Relaxed structures: K2MnF6

In K2MnF6, one K atom in 8 was replaced by Sr or Cs. All runs used one cell of 36 atoms, in which the atoms and the lattice relaxed.

K2MnF6 (Fm-3m), spin-polarized, relaxed in r2SCAN:
{"group": "Fm-3m", "cell": {"a": 8.118}, "sites": [["F", "24e", 0, 0, 0.2227], ["K", "8c", 0.25, 0.25, 0.25], ["Mn", "4a", 0, 0, 0]]}

K2MnF6 (Fm-3m), spin-polarized, relaxed in PBEsol:
{"group": "Fm-3m", "cell": {"a": 8.163}, "sites": [["F", "24e", 0, 0, 0.2215], ["K", "8c", 0.25, 0.25, 0.25], ["Mn", "4a", 0, 0, 0]]}

K2MnF6 (Fm-3m), spin-polarized, relaxed in r2SCAN+rVV10:
{"group": "Fm-3m", "cell": {"a": 8.013}, "sites": [["F", "24e", 0, 0, 0.2254], ["K", "8c", 0.25, 0.25, 0.25], ["Mn", "4a", 0, 0, 0]]}

K2MnF6 (Fm-3m), spin-polarized, relaxed in HSE06:
{"group": "Fm-3m", "cell": {"a": 8.29}, "sites": [["F", "24e", 0, 0, 0.2172], ["K", "8c", 0.25, 0.25, 0.25], ["Mn", "4a", 0, 0, 0]]}

Sr substituting for K in K2MnF6 (Fm-3m), 1 in 8, spin-polarized, relaxed in r2SCAN:
{"group": "P-43m", "cell": {"a": 8.065}, "sites": [["F", "12i", 0.0295, 0.2563, 0.7437], ["F", "12i", 0.262, 0.262, 0.5162], ["K", "1a", 0, 0, 0], ["K", "3c", 0, 0.5, 0.5], ["K", "3d", 0, 0, 0.5], ["Mn", "4e", 0.2556, 0.2556, 0.7444], ["Sr", "1b", 0.5, 0.5, 0.5]]}

Sr substituting for K in K2MnF6 (Fm-3m), 1 in 8, spin-polarized, relaxed in PBEsol:
{"group": "P-43m", "cell": {"a": 8.093}, "sites": [["F", "12i", 0.0315, 0.2575, 0.7425], ["F", "12i", 0.2635, 0.2635, 0.5157], ["K", "1a", 0, 0, 0], ["K", "3c", 0, 0.5, 0.5], ["K", "3d", 0, 0, 0.5], ["Mn", "4e", 0.257, 0.257, 0.743], ["Sr", "1b", 0.5, 0.5, 0.5]]}

Sr substituting for K in K2MnF6 (Fm-3m), 1 in 8, spin-polarized, relaxed in r2SCAN+rVV10:
{"group": "P-43m", "cell": {"a": 7.967}, "sites": [["F", "12i", 0.0257, 0.2552, 0.7448], ["F", "12i", 0.2607, 0.2607, 0.5148], ["K", "1a", 0, 0, 0], ["K", "3c", 0, 0.5, 0.5], ["K", "3d", 0, 0, 0.5], ["Mn", "4e", 0.2543, 0.2543, 0.7457], ["Sr", "1b", 0.5, 0.5, 0.5]]}

Cs substituting for K in K2MnF6 (Fm-3m), 1 in 8, spin-polarized, relaxed in r2SCAN:
{"group": "P-43m", "cell": {"a": 8.248}, "sites": [["Cs", "1b", 0.5, 0.5, 0.5], ["F", "12i", 0.0236, 0.2434, 0.7566], ["F", "12i", 0.2407, 0.2407, 0.5378], ["K", "1a", 0, 0, 0], ["K", "3c", 0, 0.5, 0.5], ["K", "3d", 0, 0, 0.5], ["Mn", "4e", 0.2421, 0.2421, 0.7579]]}

Cs substituting for K in K2MnF6 (Fm-3m), 1 in 8, spin-polarized, relaxed in PBEsol:
{"group": "P-43m", "cell": {"a": 8.278}, "sites": [["Cs", "1b", 0.5, 0.5, 0.5], ["F", "12i", 0.0251, 0.244, 0.756], ["F", "12i", 0.2417, 0.2417, 0.5378], ["K", "1a", 0, 0, 0], ["K", "3c", 0, 0.5, 0.5], ["K", "3d", 0, 0, 0.5], ["Mn", "4e", 0.243, 0.243, 0.757]]}

Cs substituting for K in K2MnF6 (Fm-3m), 1 in 8, spin-polarized, relaxed in r2SCAN+rVV10:
{"group": "P-43m", "cell": {"a": 8.139}, "sites": [["Cs", "1b", 0.5, 0.5, 0.5], ["F", "12i", 0.0209, 0.2436, 0.7564], ["F", "12i", 0.2405, 0.2405, 0.535], ["K", "1a", 0, 0, 0], ["K", "3c", 0, 0.5, 0.5], ["K", "3d", 0, 0, 0.5], ["Mn", "4e", 0.2422, 0.2422, 0.7578]]}

Cs substituting for K in K2MnF6 (Fm-3m), 1 in 8, spin-polarized, relaxed in HSE06:
{"group": "P-43m", "cell": {"a": 8.416}, "sites": [["Cs", "1b", 0.5, 0.5, 0.5], ["F", "12i", 0.0291, 0.2435, 0.7565], ["F", "12i", 0.2414, 0.2414, 0.5426], ["K", "1a", 0, 0, 0], ["K", "3c", 0, 0.5, 0.5], ["K", "3d", 0, 0, 0.5], ["Mn", "4e", 0.2426, 0.2426, 0.7574]]}
